C10Br22 (P-1)

This crystal was built from C10H22 (P-1) by replacing H by Br.

How was it computed?
rVV10: plane-wave DFT, gave the structure
HSE06+D3(BJ): hybrid DFT, relaxed for itself

Computing times, on virtual CPUs of a shared AMD EPYC server
Method | k-points | One run
rVV10 | 5×4×1 | 42 s on 2 CPUs
r2SCAN+D3(BJ) | 5×4×1 | 38 s on 2 CPUs
HISS | 5×4×1 | 76 s on 6 CPUs
HSE06+D3(BJ) | 5×4×1 | 95 s on 6 CPUs
One run is the wall time to compute the 32-atom cell from scratch, at fixed geometry with those k-points, plus any analysis of its bands, orbitals and charges, which differs between methods.

An atom moved by 1.2 Å as the cell relaxed, so its bonds may not be those that it was built with. The cell's proportions changed by 30% as it relaxed. The formation energy's elemental references include the Br2 molecule and diamond-cubic C. HSE06+D3(BJ): In tests on layered crystals, this functional made a layer's own lattice about 1% too small, and put the layers about 3% too close. HSE06+D3(BJ) tends to make a metal's bands too wide and its moments too large, so a GGA is often nearer to measurement. A review of the runs doubts the band gap, bulk modulus, shear modulus and formation energy, as a missing or small moment may come from starting with too little spin, or none.

Where are the atoms?
data_C10Br22
_symmetry_space_group_name_H-M 'P-1'
_symmetry_Int_Tables_number 2
_cell_length_a 6.481
_cell_length_b 6.613
_cell_length_c 19.736
_cell_angle_alpha 88.2
_cell_angle_beta 81.78
_cell_angle_gamma 69.39
loop_
_atom_site_label
_atom_site_fract_x
_atom_site_fract_y
_atom_site_fract_z
Br1 0.9246 0.052 0.1031
Br2 0.0896 0.5444 0.076
Br3 0.4229 0.796 0.0367
Br4 0.6152 0.0223 0.8072
Br5 0.5276 0.4581 0.1697
Br6 0.8537 0.0308 0.2828
Br7 0.0456 0.4714 0.7559
Br8 0.6723 0.1558 0.638
Br9 0.3466 0.3704 0.3412
Br10 0.2255 0.151 0.5223
Br11 0.2117 0.6195 0.5648
C1 0.179 0.7787 0.109
C2 0.2659 0.7448 0.1811
C3 0.1271 0.7192 0.2512
C4 0.2503 0.656 0.31
C5 0.0872 0.4556 0.5172

What does the calculation predict?
Formation energy (eV/atom): rVV10 gives 0.114, HSE06+D3(BJ) gives 0.182
Volume per atom (Å³): rVV10 gives 24.48, HSE06+D3(BJ) gives 24.49
Bulk modulus (GPa): rVV10 gives 16, HSE06+D3(BJ) gives 11
Shear modulus (GPa): rVV10 gives 6, HSE06+D3(BJ) gives 5

It has no band gap in rVV10. It has none in HISS or HSE06+D3(BJ) either.

What is known of its stability?
At 0 K, rVV10 finds no imaginary vibration at the zone centre. In rVV10 it is unstable against its elements.